Crystal record: Ba2Mg3MnCd4 (P4/nmm)

The starting structure is that of BaMg2Sn2 (P4/nmm), with the Mg on one of its sites replaced by Mn, and Sn replaced by Cd.

Method
VASP relaxed the atoms and the lattice in PBE, with PBE PAW potentials (Mg, Mn_pv, Cd, Ba_sv_GW), a 520 eV cutoff, Gaussian smearing of 0.1 eV and 6×6×1 k-points along the computed cell's own vectors. The spins are collinear and spin–orbit coupling is left out, so no moment has an orbital part. An atom's moment is the part within a sphere round it, so the atoms' moments needn't add up to the cell's. In a test, such moments on V to Ni lay typically 0.2 to 0.4 μB from measured ordered moments. In a test, a search of spin orders like the one below ended with antiparallel spins for three in four known antiferromagnets, and with parallel ones for seven in eight ferromagnets.

Computing times, on virtual CPUs of a shared server
Method | k-points | Work | Runs | Total CPU time
PBE (VASP) | 6×6×1 | 1 cell of 20 atoms, relaxed | 4 | 3.5 h
A total includes any relaxation, mostly from another method's geometry, and further runs for band edges, spin states, other properties or references, whose cells and meshes can differ.

The PBE formation energy is against the pure elements, each relaxed by the same method, and has no fitted corrections. In a test on known compounds, such values lay typically 0.05 eV per atom from measured enthalpies, and over 0.18 in one case of ten. It doesn't show whether the crystal is stable against other compounds.

Results
Property | Method and value
Net spin moment of the 20-atom cell | PBE gives 7.74 μB
Formation energy | PBE gives −0.110 eV/atom
Volume | PBE gives 28.95 Å³ per atom

In PBE the state given has parallel spins, and no gap or one of under 0.1 eV. Its spins started with sizes of 4 μB on Mn. The crystal was first relaxed from a start with parallel spins, and one other pattern of signs was then tried at that geometry. The first state is the one given. The other had antiparallel spins that cancel, and lay 75 meV per atom of Mn above it. An order that wasn't tried may lie lower. The relaxation kept the symmetry of the atoms and their starting spins. Any distortions of under 0.02 Å were then averaged out.

Structure
The crystal is tetragonal, P4/nmm (No. 129, origin choice 1), with a = 4.737 Å, c = 25.796 Å. These and the sites are of the conventional cell, and the computed one has 20 atoms.

Element | Site | Position | Spin moment in PBE (μB)
Mg | 4f | 0, 0, 0.2581 | 0.00
Mg | 2a | 0, 0, 0 | 0.00
Mn | 2c | 1/2, 0, 0.4399 | 3.88
Cd | 2c | 1/2, 0, 0.3298 | −0.01
Cd | 2b | 0, 0, 1/2 | −0.05
Cd | 2c | 0, 1/2, 0.1871 | 0.01
Cd | 2c | 0, 1/2, 0.0709 | 0.01
Ba | 2c | 0, 1/2, 0.3869 | −0.02
Ba | 2c | 1/2, 0, 0.1293 | 0.00